Relaxed structures from a DFT study of Ge on La's site in La2O3 (P-3m1)

They can include metastable forms and reference structures, such as a clean host or a free molecule. Learned potentials proposed many of the starting structures, and made any amorphous part.

A periodic cell (GeLa23O36, charge -1), relaxed in HSE06:
60
Lattice="7.8705 0 -6.1266 -3.9353 6.8161 -6.1266 3.9353 6.8161 6.1266" pbc="T T T"
O 5.941 5.754 -8.366
O 1.896 5.764 -8.347
La 3.918 4.54 -7.633
La 5.893 7.927 -7.611
La 1.954 7.973 -7.611
O 3.936 9.09 -7.348
O 5.574 3.599 -6.239
O 3.942 6.526 -6.055
O 7.843 6.599 -6.058
O -0.173 6.949 -6.057
O 6.152 10.379 -6.057
Ge 7.871 2.273 -4.741
La 5.873 5.578 -4.65
La 3.936 9.088 -4.726
La 4.036 2.27 -4.622
La 1.969 5.664 -4.621
La -2.016 5.767 -4.62
La 7.882 9.093 -4.619
La -0.074 9.162 -4.649
La 6.004 12.521 -4.646
O 5.876 7.939 -4.064
O 1.972 7.98 -4.064
O 3.957 11.342 -4.066
O -0.045 4.544 -4.018
O 6.324 1.39 -3.904
O 7.88 4.055 -3.903
O 3.901 4.505 -3.906
O -2.398 8.191 -3.904
O 7.92 11.347 -3.906
O 3.981 2.2 -2.24
O 0.002 2.271 -2.241
O 1.905 5.717 -2.231
O 6.013 5.703 -2.219
O 9.753 5.678 -2.242
O -0.033 8.981 -2.221
O 7.871 9.016 -2.229
O 3.935 9.09 -2.239
O 2.03 12.532 -2.232
La 1.989 7.952 -1.594
La 5.891 7.971 -1.595
La 3.929 11.345 -1.595
La 1.964 1.162 -1.53
La -0.024 4.527 -1.531
La 7.9 4.547 -1.482
La 3.939 4.562 -1.507
La 9.866 7.942 -1.534
La 0.013 11.347 -1.514
O 2.299 3.595 -0.115
O 3.973 6.826 -0.097
O 1.961 10.192 -0.098
O 5.874 10.249 -0.096
O 0.001 13.243 -0.109
O 5.646 3.542 0.071
O 8.076 6.902 0.068
La 1.918 5.594 1.502
La 5.89 5.688 1.507
La 3.935 9.086 1.466
O 1.989 7.91 2.106
O 5.929 7.991 2.108
O 3.921 4.59 2.215

A periodic cell (GeLa23O36, charge +1), relaxed in DD-RSH-CAM:
60
Lattice="7.8705 0 -6.1266 -3.9353 6.8161 -6.1266 3.9353 6.8161 6.1266" pbc="T T T"
O 5.916 5.812 -8.438
O 1.897 5.824 -8.318
O 3.938 9.088 -8.166
La 3.927 4.572 -7.641
La 5.912 7.888 -7.462
La 1.911 7.978 -7.462
O 5.646 3.727 -6.278
O 7.723 13.248 -6.282
O 2.022 3.45 -6.143
O 7.784 6.661 -6.076
O 3.979 6.813 -6.114
O -0.089 6.967 -6.076
O 1.945 10.186 -6.116
O 5.885 10.26 -6.113
La 3.993 2.34 -4.673
La -2.053 5.696 -4.675
La 5.925 5.593 -4.604
La 1.942 5.66 -4.556
La -0.083 9.115 -4.604
La 3.934 9.088 -4.551
La 7.905 9.074 -4.558
La 5.972 12.556 -4.604
O 6.365 1.433 -4.114
O 7.899 3.995 -4.118
O -2.454 8.201 -4.118
O -0.064 4.545 -4.008
O 5.903 7.937 -3.971
O 1.956 7.96 -3.97
O 3.95 11.368 -3.972
O 3.924 4.563 -3.924
O 7.865 11.338 -3.926
Ge 7.873 2.271 -3.828
O 4.046 2.196 -2.31
O 9.717 5.624 -2.31
O 0.002 2.271 -2.166
O 1.908 5.688 -2.18
O 6.065 5.671 -2.19
O -0.088 8.952 -2.192
O 7.895 9.031 -2.181
O 2.006 12.545 -2.181
O 3.935 9.09 -2.146
La 1.952 7.935 -1.557
La 5.925 7.947 -1.556
La 3.929 11.384 -1.556
La 2.015 1.217 -1.537
La -0.091 4.54 -1.536
La 3.966 4.539 -1.513
La 9.889 7.873 -1.535
La -0.018 11.335 -1.516
La 7.923 4.58 -1.334
O 2.375 3.471 -0.152
O 3.947 6.751 -0.017
O 1.907 10.248 -0.019
O 8.049 6.819 0.051
La 1.997 5.593 1.452
La 3.937 9.089 1.505
La 5.897 5.713 1.571
O 2.002 7.893 2.119
O 5.937 8.006 2.117
O 3.958 4.546 2.201

A periodic cell (GeLa23O36, net moment 1 μB), relaxed in DD-RSH-CAM:
60
Lattice="7.8705 0 -6.1266 -3.9353 6.8161 -6.1266 3.9353 6.8161 6.1266" pbc="T T T"
O 5.911 5.751 -8.386
O 1.903 5.781 -8.306
O 3.937 9.089 -8.331
La 3.92 4.549 -7.64
La 5.874 7.925 -7.569
La 1.96 7.991 -7.57
O 5.615 3.694 -6.234
O 3.942 6.886 -6.156
O 2.024 10.18 -6.157
O 5.838 10.2 -6.154
O 7.769 13.24 -6.234
O 1.984 3.452 -6.145
O 7.826 6.677 -6.053
O -0.098 6.923 -6.054
La 3.992 2.331 -4.633
La 5.93 5.616 -4.596
La -2.047 5.699 -4.636
La 1.925 5.681 -4.564
La -0.07 9.098 -4.597
La 3.935 9.088 -4.579
La 7.894 9.051 -4.566
La 5.949 12.552 -4.597
Ge 7.872 2.272 -4.07
O 6.216 1.34 -3.988
O 7.891 4.175 -3.988
O -0.052 4.54 -3.976
O 5.903 7.937 -3.954
O 1.954 7.961 -3.952
O -2.298 8.118 -3.988
O 3.95 11.368 -3.954
O 3.912 4.583 -3.93
O 7.851 11.319 -3.929
O 3.993 2.23 -2.259
O 9.773 5.653 -2.258
O 0 2.272 -2.154
O 1.901 5.69 -2.174
O 6.021 5.687 -2.177
O -0.055 8.982 -2.178
O 7.898 9.027 -2.176
O 3.936 9.087 -2.152
O 2.011 12.551 -2.176
La 1.998 1.204 -1.496
La -0.072 4.536 -1.497
La 3.947 4.554 -1.514
La 1.959 7.943 -1.539
La 9.882 7.893 -1.495
La 5.917 7.95 -1.539
La 0.004 11.347 -1.515
La 3.932 11.371 -1.54
La 7.907 4.534 -1.444
O 2.36 3.513 -0.109
O 3.965 6.782 -0.02
O 1.923 10.218 -0.022
O 8.017 6.849 0.076
La 1.992 5.601 1.493
La 3.934 9.089 1.52
La 5.925 5.718 1.561
O 5.925 8 2.15
O 3.983 4.545 2.196
O 1.999 7.909 2.152

A periodic cell (GeLa23O36, charge -1), relaxed in DD-RSH-CAM:
60
Lattice="7.8705 0 -6.1266 -3.9353 6.8161 -6.1266 3.9353 6.8161 6.1266" pbc="T T T"
O 5.949 5.764 -8.374
O 1.879 5.78 -8.348
La 3.913 4.548 -7.635
La 5.884 7.928 -7.617
La 1.958 7.981 -7.618
O 3.937 9.086 -7.308
O 5.555 3.614 -6.224
O 7.828 6.561 -6.054
O -0.199 6.979 -6.055
O 3.949 6.507 -6.047
O 6.165 10.389 -6.048
Ge 7.872 2.271 -4.709
La 3.936 9.087 -4.733
La 6.009 12.521 -4.652
La 4.05 2.269 -4.624
La 5.873 5.575 -4.649
La 1.977 5.658 -4.613
La -2.019 5.778 -4.625
La 7.885 9.107 -4.613
La -0.075 9.167 -4.649
O 5.877 7.947 -4.069
O 1.979 7.978 -4.069
O 3.95 11.338 -4.072
O -0.05 4.543 -4.028
O 6.357 1.417 -3.877
O 7.89 4.012 -3.877
O 3.896 4.501 -3.898
O -2.437 8.203 -3.876
O 7.929 11.346 -3.898
O 0 2.271 -2.263
O 3.985 2.19 -2.248
O 1.898 5.713 -2.233
O 6.034 5.707 -2.218
O 9.745 5.679 -2.248
O -0.042 8.961 -2.219
O 7.876 9.012 -2.233
O 3.934 9.089 -2.245
O 2.031 12.54 -2.235
La 1.97 1.167 -1.55
La 1.99 7.953 -1.61
La 5.888 7.971 -1.611
La 3.926 11.339 -1.611
La -0.027 4.529 -1.549
La 7.902 4.537 -1.491
La 3.95 4.561 -1.509
La 9.863 7.936 -1.549
La 0.01 11.339 -1.508
O 2.32 3.608 -0.098
O 3.979 6.829 -0.109
O 1.958 10.18 -0.108
O 5.869 10.256 -0.109
O -0.001 13.225 -0.094
O 5.629 3.548 0.078
O 8.114 6.909 0.071
La 1.91 5.586 1.503
La 5.877 5.684 1.512
La 3.936 9.087 1.458
O 1.991 7.908 2.097
O 5.931 7.996 2.096
O 3.918 4.6 2.229
